Relaxed structures: Pt2CuAl

In Pt2CuAl, every Al atom was replaced by Ag or In. Each began in the structure of Pt2CuAl, and the atoms and the lattice relaxed within its symmetry.

Pt2CuAg (P4/mmm), unstable to distortion according to a learned potential, relaxed in PBEsol (VASP):
{"group": "P4/mmm", "cell": {"a": 3.84, "c": 3.952}, "sites": [["Ag", "1a", 0, 0, 0], ["Cu", "1c", 0.5, 0.5, 0], ["Pt", "2e", 0, 0.5, 0.5]]}

Pt2CuIn (P4/mmm), relaxed in r2SCAN (VASP):
{"group": "P4/mmm", "cell": {"a": 4.046, "c": 3.779}, "sites": [["Cu", "1c", 0.5, 0.5, 0], ["In", "1a", 0, 0, 0], ["Pt", "2e", 0, 0.5, 0.5]]}

Pt2CuIn (P4/mmm), held on the lattice of Pt2CuAl, relaxed in r2SCAN (VASP):
{"group": "P4/mmm", "cell": {"a": 3.97, "c": 3.494}, "sites": [["Cu", "1c", 0.5, 0.5, 0], ["In", "1a", 0, 0, 0], ["Pt", "2e", 0, 0.5, 0.5]]}

Pt2CuIn (P4/mmm), held on the lattice of Pt2CuAl, relaxed in PBEsol (VASP):
{"group": "P4/mmm", "cell": {"a": 3.943, "c": 3.502}, "sites": [["Cu", "1c", 0.5, 0.5, 0], ["In", "1a", 0, 0, 0], ["Pt", "2e", 0, 0.5, 0.5]]}
